Relaxed structures: Mg3Cd3S4Se2

One point defect at a time was put into Mg3Cd3S4Se2: Cd-on-Mg antisite (next to 5 S and 1 Se); S vacancy (site 4 of 4). The perfect cell has 36 atoms. Its lattice was held, and the atoms relaxed.

A neutral Cd-on-Mg antisite (next to 5 S and 1 Se) in Mg3Cd3S4Se2 (Cm), 36-atom cell, relaxed in PBEsol (VASP):
36
Lattice="-5.7144 -2.6886 5.716 5.7144 -2.6886 5.716 0 10.7802 0" pbc="T T T"
S 0 2.734 0.087
Se -1.904 0.016 1.903
Se 1.904 0.016 1.903
Mg -1.906 8.014 1.941
Mg 1.906 8.014 1.941
Mg -1.896 2.766 1.967
Mg 1.896 2.766 1.967
S -1.907 5.378 1.974
S 1.907 5.378 1.974
S 0 2.763 3.745
Mg 0 5.376 3.743
S 0 8.027 3.722
S -3.763 2.766 3.784
S 3.763 2.766 3.784
Cd -3.813 0.028 3.88
Cd 0 0.037 3.88
Cd 3.813 0.028 3.88
Cd -1.91 8.126 5.609
Cd 1.91 8.126 5.609
Cd -1.89 2.674 5.716
Cd 1.89 2.674 5.716
Se -1.901 5.382 5.719
Se 1.901 5.382 5.719
S -1.937 0.03 5.763
S 1.937 0.03 5.763
Se 0 -2.713 7.636
Cd 0 0.044 7.691
S 0 2.722 7.682
Mg 0 5.319 7.66
S -1.902 5.328 9.436
S 1.902 5.328 9.436
Mg -1.914 2.69 9.466
Mg 1.914 2.69 9.466
Cd 0 5.439 11.331
Cd 0 -0.019 11.424
Se 0 2.677 11.427

A neutral S vacancy (site 4 of 4) in Mg3Cd3S4Se2 (Cm), 36-atom cell, relaxed in PBEsol (VASP):
35
Lattice="-5.7144 -2.6886 5.716 5.7144 -2.6886 5.716 0 10.7802 0" pbc="T T T"
S 0.072 2.765 0.21
Mg 1.68 8.042 1.803
Se 1.869 -0.043 1.947
Se -1.905 0.056 2.027
Mg 1.893 2.743 1.984
Mg -1.905 2.814 1.977
S -1.905 5.447 2
S 1.915 5.5 1.992
Mg -1.905 8.077 2.003
S 0.003 2.845 3.796
Mg 0.002 5.431 3.766
S 0.021 8.039 3.775
Cd -3.853 0.089 3.957
Cd 0.043 0.089 3.957
Cd 2.161 8.201 5.473
Cd 5.458 8.201 5.473
Se 2.018 5.445 5.632
Se 5.601 5.445 5.632
Cd -1.905 -2.589 5.68
Cd -1.905 2.719 5.714
Cd 1.977 2.654 5.65
Cd 5.642 2.654 5.65
S -1.905 0.077 5.83
Se -1.905 5.432 5.849
S 1.833 0.076 5.926
Mg 0.225 5.353 7.519
Se 0.035 -2.731 7.663
Mg 0.012 0.055 7.7
S -0.011 2.811 7.708
Cd -1.905 -3.69 9.356
S -1.905 -0.008 9.403
Mg -1.905 2.438 9.362
S 1.902 0.157 9.512
Mg 1.903 2.742 9.482
S 1.884 5.35 9.491
